Relaxed structures: Fe2Pd3Ni

In Fe2Pd3Ni, every Pd atom was replaced by Mn, Co or Pt. Each began in the structure of Fe2Pd3Ni, and the atoms and the lattice relaxed within its symmetry.

Fe2Pd3Ni (C2/m), spin-polarized, relaxed in SOGGA11 (VASP):
{"group": "C2/m", "cell": {"a": 8.445, "b": 3.86, "c": 5.39, "beta": 106.76}, "sites": [["Fe", "4i", 0.1612, 0.5, 0.3204], ["Ni", "2a", 0, 0, 0], ["Pd", "2c", 0, 0, 0.5], ["Pd", "4i", 0.1681, 0.5, 0.8282]]}

Fe2Mn3Ni (C2/m), spin-polarized, not the ground state, relaxed in SOGGA11 (VASP) (doubtful):
{"group": "C2/m", "cell": {"a": 8.073, "b": 3.582, "c": 5.1, "beta": 109.17}, "sites": [["Fe", "4i", 0.172, 0.5, 0.3384], ["Mn", "2c", 0, 0, 0.5], ["Mn", "4i", 0.1583, 0.5, 0.8213], ["Ni", "2a", 0, 0, 0]]}

Fe2Co3Ni (C2/m), spin-polarized, relaxed in SOGGA11 (VASP):
{"group": "C2/m", "cell": {"a": 7.996, "b": 3.654, "c": 5.086, "beta": 106.35}, "sites": [["Co", "2c", 0, 0, 0.5], ["Co", "4i", 0.1713, 0.5, 0.8349], ["Fe", "4i", 0.1598, 0.5, 0.3276], ["Ni", "2a", 0, 0, 0]]}

Fe2Pt3Ni (C2/m), spin-polarized, relaxed in SOGGA11 (VASP):
{"group": "C2/m", "cell": {"a": 8.439, "b": 3.85, "c": 5.385, "beta": 106.94}, "sites": [["Fe", "4i", 0.1626, 0.5, 0.3226], ["Ni", "2a", 0, 0, 0], ["Pt", "2c", 0, 0, 0.5], ["Pt", "4i", 0.1675, 0.5, 0.8298]]}

Fe2Mn3Ni (C2/m), held on the lattice of Fe2Pd3Ni, spin-polarized, relaxed in PBEsol (our DFT code):
{"group": "C2/m", "cell": {"a": 8.23, "b": 3.773, "c": 5.258, "beta": 106.53}, "sites": [["Fe", "4i", 0.1596, 0.5, 0.3393], ["Mn", "2c", 0, 0, 0.5], ["Mn", "4i", 0.1731, 0.5, 0.8335], ["Ni", "2a", 0, 0, 0]]}

Fe2Mn3Ni (C2/m), held on the lattice of Fe2Pd3Ni, spin-polarized, relaxed in SOGGA11 (VASP):
{"group": "C2/m", "cell": {"a": 8.445, "b": 3.86, "c": 5.39, "beta": 106.75}, "sites": [["Fe", "4i", 0.1677, 0.5, 0.3436], ["Mn", "2c", 0, 0, 0.5], ["Mn", "4i", 0.1667, 0.5, 0.8374], ["Ni", "2a", 0, 0, 0]]}
